Relaxed structures: V2O3

In V2O3, one V atom in 16 was replaced by Mo or Pb. All runs used one cell of 40 atoms, in which the atoms and the lattice relaxed.

Mo substituting for V in V2O3 (R-3c), 1 in 16, spin-polarized, relaxed in r2SCAN (doubtful):
{"group": "R3", "cell": {"a": 9.925, "c": 14.133}, "sites": [["Mo", "3a", 0, 0, 0.6582], ["O", "9b", 0.0003, 0.1556, 0.2487], ["O", "9b", 0.0012, 0.6556, 0.2512], ["O", "9b", 0.0067, 0.1785, 0.5805], ["O", "9b", 0.0097, 0.3338, 0.0832], ["O", "9b", 0.0099, 0.8329, 0.0819], ["O", "9b", 0.1615, 0.1608, 0.7547], ["O", "9b", 0.1663, 0.4887, 0.5842], ["O", "9b", 0.1669, 0.6777, 0.0829], ["V", "3a", 0, 0, 0.1509], ["V", "3a", 0, 0, 0.3457], ["V", "3a", 0, 0, 0.8486], ["V", "9b", 0.0002, 0.4982, 0.6526], ["V", "9b", 0.0028, 0.5011, 0.1543], ["V", "9b", 0.0033, 0.5045, 0.8452], ["V", "9b", 0.0058, 0.5004, 0.3462]]}

Mo substituting for V in V2O3 (R-3c), 1 in 16, spin-polarized, relaxed in PBEsol (doubtful):
{"group": "R3", "cell": {"a": 9.532, "c": 14.387}, "sites": [["Mo", "3a", 0, 0, 0.6631], ["O", "9b", 0.0012, 0.831, 0.0817], ["O", "9b", 0.0031, 0.6736, 0.5843], ["O", "9b", 0.0039, 0.3343, 0.0822], ["O", "9b", 0.1628, 0.002, 0.2484], ["O", "9b", 0.1635, 0.4941, 0.2471], ["O", "9b", 0.1654, 0.493, 0.5844], ["O", "9b", 0.1672, 0.6709, 0.0828], ["O", "9b", 0.1673, 0.1655, 0.756], ["V", "3a", 0, 0, 0.158], ["V", "3a", 0, 0, 0.3385], ["V", "3a", 0, 0, 0.8451], ["V", "9b", 0.0045, 0.5021, 0.161], ["V", "9b", 0.0054, 0.5038, 0.8374], ["V", "9b", 0.0089, 0.5034, 0.3402], ["V", "9b", 0.1658, 0.8322, 0.9929]]}
